Computed properties of CsInS2 (R-3m)

CsInS2 was modelled from TlInS2 (R-3m) by replacing Tl by Cs.

How was it computed?
VASP relaxed the cell in PBEsol, with PBE PAW potentials (S, In_d, Cs_sv), a 450 eV cutoff, Gaussian smearing of 0.1 eV. That geometry also served for the hybrid HSE06 (VASP).

Computing times, on virtual CPUs of a shared Intel Xeon server
Method | k-points | One run
PBEsol (VASP) | 11×11×11 | 71 s on 1 CPU
r2SCAN (VASP) | 11×11×11 | 4.6 min on 2 CPUs
HSE06 (VASP) | 6×6×6 | 4.3 min on 16 CPUs
One run is the wall time to compute the 4-atom cell from scratch, at fixed geometry with those k-points, plus any analysis of its bands, orbitals and charges, which differs between methods.

The formation energy's elemental references include the S8 molecule. For the thermal conductivity, force constants were fitted to randomly displaced supercells, with k-meshes of their own, for the phonons' Boltzmann equation with three-phonon, four-phonon and isotope scattering. The crystal is perfect, ordered and at its 0 K volume, and conduction by electrons is left out. With PBEsol, half of 51 measured crystals came within a fifth and nine in ten within a factor of 1.7, not counting the softest and most anharmonic, for which no value is given. Heat that tunnels between modes is added, by Wigner's formula. A learned potential lacks long-range dipole forces, and is typically 10 to 25% from DFT.

Where are the atoms?
data_CsInS2
_symmetry_space_group_name_H-M 'R-3m'
_symmetry_Int_Tables_number 166
_cell_length_a 3.933
_cell_length_b 3.933
_cell_length_c 23.549
_cell_angle_alpha 90
_cell_angle_beta 90
_cell_angle_gamma 120
loop_
_atom_site_label
_atom_site_fract_x
_atom_site_fract_y
_atom_site_fract_z
S1 0 0 0.226
In1 0 0 0.5
Cs1 0 0 0

What does the calculation predict?
Method | Band gap (eV) | Formation energy (eV/atom) | Volume per atom (Å³) | Mean lattice thermal conductivity at 300 K (W/(m K))
PBEsol | 1.90 | −0.896 | 26.29 | 1.85
HSE06 | 3.00 | n/a | n/a | n/a

In PBEsol the gap is indirect; the valence edge is mainly S p. Local-orbital vdW-DF2 in the program SIESTA disagrees on the volume per atom, giving 30.29 Å³.

What is known of its stability?
At 0 K, PBEsol finds no imaginary vibration at the zone centre.